Relaxed structures: RbYS2

Shear strain was applied to RbYS2 between [11-20] and [0001]. The strain is the decrease of the right angle between them, in hundredths of a radian. Only the atoms relaxed in the strained cells.

RbYS2 (R-3m), +1.2% shear strain between [11-20] and [0001], relaxed in r2SCAN (VASP):
{"group": "P-1", "cell": {"a": 4.066, "b": 4.066, "c": 7.983, "alpha": 89.67, "beta": 75.59, "gamma": 60.0}, "sites": [["Rb", "1a", 0, 0, 0], ["S", "2i", 0.4588, 0.7721, 0.3075], ["Y", "1g", 0, 0.5, 0.5]]}

RbYS2 (R-3m), +1.2% shear strain between [11-20] and [0001], relaxed in PBEsol (VASP):
{"group": "P-1", "cell": {"a": 4.018, "b": 4.018, "c": 7.884, "alpha": 89.67, "beta": 75.58, "gamma": 60.0}, "sites": [["Rb", "1a", 0, 0, 0], ["S", "2i", 0.4596, 0.7717, 0.3063], ["Y", "1g", 0, 0.5, 0.5]]}

RbYS2 (R-3m), +2.4% shear strain between [11-20] and [0001], relaxed in r2SCAN (VASP):
{"group": "P-1", "cell": {"a": 4.066, "b": 4.066, "c": 7.96, "alpha": 89.34, "beta": 75.89, "gamma": 60.0}, "sites": [["Rb", "1a", 0, 0, 0], ["S", "2i", 0.4559, 0.7751, 0.3076], ["Y", "1g", 0, 0.5, 0.5]]}

RbYS2 (R-3m), +2.4% shear strain between [11-20] and [0001], relaxed in PBEsol (VASP):
{"group": "P-1", "cell": {"a": 4.018, "b": 4.018, "c": 7.862, "alpha": 89.34, "beta": 75.88, "gamma": 60.0}, "sites": [["Rb", "1a", 0, 0, 0], ["S", "2i", 0.4566, 0.7748, 0.3064], ["Y", "1g", 0, 0.5, 0.5]]}

RbYS2 (R-3m), +3.6% shear strain between [11-20] and [0001], relaxed in r2SCAN (VASP):
{"group": "P-1", "cell": {"a": 4.066, "b": 4.066, "c": 7.938, "alpha": 89.01, "beta": 76.19, "gamma": 60.01}, "sites": [["Rb", "1a", 0, 0, 0], ["S", "2i", 0.4531, 0.7781, 0.3076], ["Y", "1g", 0, 0.5, 0.5]]}

RbYS2 (R-3m), +3.6% shear strain between [11-20] and [0001], relaxed in PBEsol (VASP):
{"group": "P-1", "cell": {"a": 4.018, "b": 4.018, "c": 7.839, "alpha": 89.01, "beta": 76.17, "gamma": 60.01}, "sites": [["Rb", "1a", 0, 0, 0], ["S", "2i", 0.4538, 0.7779, 0.3065], ["Y", "1g", 0, 0.5, 0.5]]}

RbYS2 (R-3m), +3.6% shear strain between [11-20] and [0001], relaxed in LDA (GPAW):
{"group": "P-1", "cell": {"a": 3.972, "b": 3.972, "c": 7.727, "alpha": 89.01, "beta": 76.13, "gamma": 60.01}, "sites": [["Rb", "1a", 0, 0, 0], ["S", "2i", 0.4552, 0.7771, 0.3047], ["Y", "1g", 0, 0.5, 0.5]]}
